Computed properties of TaSnTeS2Se (Cm)

This crystal was modelled from NbSnS3Se (Pm; itself made from SnS2 by substitution) by replacing 33.3% of the S by Te in an ordered pattern, then replacing Nb by Ta.

How was it computed?
Structure relaxed by r2SCAN+rVV10 in a DFT program. Also run on that structure: the hybrid HSE06. Relaxed separately: rVV10.

Computing times, on virtual CPUs of a shared AMD EPYC server
Method | k-points | One run
r2SCAN+rVV10 | 5×5×5 | 2.2 min on 2 CPUs
rVV10 | 5×5×5 | 2.8 min on 1 CPU
r2SCAN | 5×5×5 | 2 min on 1 CPU
HSE03 | 3×3×3 | 94 s on 2 CPUs
HSE06 | 5×5×5 | 3.7 min on 8 CPUs
One run is the wall time to compute the 12-atom cell from scratch, at fixed geometry with those k-points, plus any analysis of its bands, orbitals and charges, which differs between methods.

The formation energy's elemental references include the S8 molecule. HSE06 tends to make a metal's bands too wide and its moments too large, so a GGA is often nearer to measurement. The density of states is a broadened average over interpolated bands, and can be 20% or more from the value at the Fermi level itself.

Where are the atoms?
The crystal is monoclinic, Cm (No. 8), with a = 12.714 Å, b = 7.366 Å, c = 9.113 Å, β = 132.4°. Its sites are S 4b (0.4899, 0.257, 0.700), 2a (0.7748, 0, 0.849), 2a (0.2218, 0, 0.160); Te 2a (0.3106, 0, 0.838), 2a (0.6981, 0, 0.185); Se 4b (0.0158, 0.247, 0.293); Ta 4b (0.2326, 0.249, 0.990); Sn 2a (0.5072, 0, 0.502), 2a (0.0110, 0, 0.501).

What does the calculation predict?
Method | Formation energy (eV/atom) | Volume per atom (Å³) | Density of states within 0.4 eV of E_F (states/eV per atom)
r2SCAN+rVV10 | −0.639 | 26.26 | 0.32
HSE06 | n/a | n/a | 0.26
rVV10 | −0.547 | 27.40 | 0.36

It has no band gap in r2SCAN+rVV10. It has none in HSE06 either.